Relaxed structures: CaCd2Sb2

In CaCd2Sb2, every Sb atom was replaced by P or As. Each began in the structure of CaCd2Sb2, and the atoms and the lattice relaxed within its symmetry.

CaCd2Sb2 (P-3m1), relaxed in PBEsol (VASP):
{"group": "P-3m1", "cell": {"a": 4.64, "c": 7.484}, "sites": [["Ca", "1a", 0, 0, 0], ["Cd", "2d", "1/3", "2/3", 0.6302], ["Sb", "2d", "1/3", "2/3", 0.2347]]}

CaCd2Sb2 (P-3m1), relaxed in PBE+D3(BJ) (SIESTA):
{"group": "P-3m1", "cell": {"a": 4.662, "c": 7.458}, "sites": [["Ca", "1a", 0, 0, 0], ["Cd", "2d", "1/3", "2/3", 0.6289], ["Sb", "2d", "1/3", "2/3", 0.2301]]}

CaCd2P2 (P-3m1), relaxed in PBE+D3(BJ) (SIESTA):
{"group": "P-3m1", "cell": {"a": 4.266, "c": 6.908}, "sites": [["Ca", "1a", 0, 0, 0], ["Cd", "2d", "1/3", "2/3", 0.6374], ["P", "2d", "1/3", "2/3", 0.2346]]}

CaCd2As2 (P-3m1), relaxed in PBEsol (VASP):
{"group": "P-3m1", "cell": {"a": 4.378, "c": 7.083}, "sites": [["As", "2d", "1/3", "2/3", 0.2342], ["Ca", "1a", 0, 0, 0], ["Cd", "2d", "1/3", "2/3", 0.6336]]}

CaCd2As2 (P-3m1), held on the lattice of CaCd2Sb2, relaxed in PBEsol (VASP):
{"group": "P-3m1", "cell": {"a": 4.64, "c": 7.484}, "sites": [["As", "2d", "1/3", "2/3", 0.2472], ["Ca", "1a", 0, 0, 0], ["Cd", "2d", "1/3", "2/3", 0.6344]]}

CaCd2As2 (P-3m1), held on the lattice of CaCd2Sb2, relaxed in PBE+D3(BJ) (SIESTA):
{"group": "P-3m1", "cell": {"a": 4.662, "c": 7.458}, "sites": [["As", "2d", "1/3", "2/3", 0.2419], ["Ca", "1a", 0, 0, 0], ["Cd", "2d", "1/3", "2/3", 0.633]]}
